Computed properties of Ti2IrNi3 (R-3m)

Ti2IrNi3 was modelled from Sc2IrNi3 (R-3m) by replacing Sc by Ti.

How was it computed?
We optimised the atoms and lattice with plane-wave r2SCAN in our DFT code, keeping the symmetry. For comparison we relaxed it with PBEsol (our DFT code).

Computing times, on virtual CPUs of a shared AMD EPYC server
Method | k-points | One run
r2SCAN (our DFT code) | 9×9×9 | 50 s on 1 CPU
PBEsol (our DFT code) | 9×9×9 | 28 s on 1 CPU
rSCAN (GPAW) | 9×9×9 | not given
HISS (our DFT code) | 7×7×7 | 55 s on 4 CPUs
HSE06 (our DFT code) | 7×7×7 | 51 s on 4 CPUs
One run is the wall time to compute the 6-atom cell from scratch, at fixed geometry with those k-points, plus any analysis of its bands, orbitals and charges, which differs between methods.

A machine-learned potential finds that this structure, once disturbed, distorts and gains at least 6 meV per atom. In a related crystal, the Drude plasma energy (mean over directions) still moved with a finer grid through the Fermi surface. The properties listed below are for a state with no moment on Ni. The plasma energy is the unscreened one, from the bands' slopes on the Fermi surface, which was sampled on a fine grid of its own, and not on the k-mesh. It is not the plasmon's energy, which is shifted by transitions between bands. Among metals that have been measured, Drude fits to optical data mostly come within 10% of such values for simple and noble metals. They are up to about 40% lower for transition metals and their compounds, and lower still for strongly correlated ones. The mean over directions is a root mean square. Spin-orbit coupling can matter with Ir: in tests on metals with 5d elements, it lowered the plasma energy by 5% typically and 17% at most. The product ρλ of resistivity and mean free path follows from the Fermi surface alone, which was sampled on a fine grid of its own, and not on the k-mesh. It assumes one mean free path λ for all electrons, and gives neither ρ nor λ by itself. The smaller it is, the less resistivity a thin film's or wire's surfaces add. As a guide to real films it is rough: among metals that have been measured, fits to resistivity against thickness match it for some, and are larger for most, at times tenfold. The mean over directions is a harmonic one. Spin-orbit coupling can matter with Ir: in tests on W and Pt, it raised ρλ by 10 to 25%.

What does the calculation predict?
Method | Formation energy (eV/atom) | Volume per atom (Å³) | Drude plasma energy (mean over directions), in eV | Resistivity times mean free path, ρλ (mean over directions), in 10⁻¹⁶ Ω m²
r2SCAN | −0.463 | 13.07 | 3.10 | 11.8
PBEsol | −0.466 | 12.90 | 2.92 | 12.4

It has no band gap in r2SCAN, and the states at the Fermi level are mainly Ti d and Ni d. It has none in HISS or HSE06 either.

What is known of its stability?
At 0 K, PBEsol finds it unstable, with imaginary vibration at the zone centre (down to 71i cm⁻¹).

Where are the atoms?
data_Ti2IrNi3
_symmetry_space_group_name_H-M 'R-3m'
_symmetry_Int_Tables_number 166
_cell_length_a 4.68
_cell_length_b 4.68
_cell_length_c 12.406
_cell_angle_alpha 90
_cell_angle_beta 90
_cell_angle_gamma 120
loop_
_atom_site_label
_atom_site_fract_x
_atom_site_fract_y
_atom_site_fract_z
Ti1 0 0 0.3816
Ni1 0 0.5 0.5
Ir1 0 0 0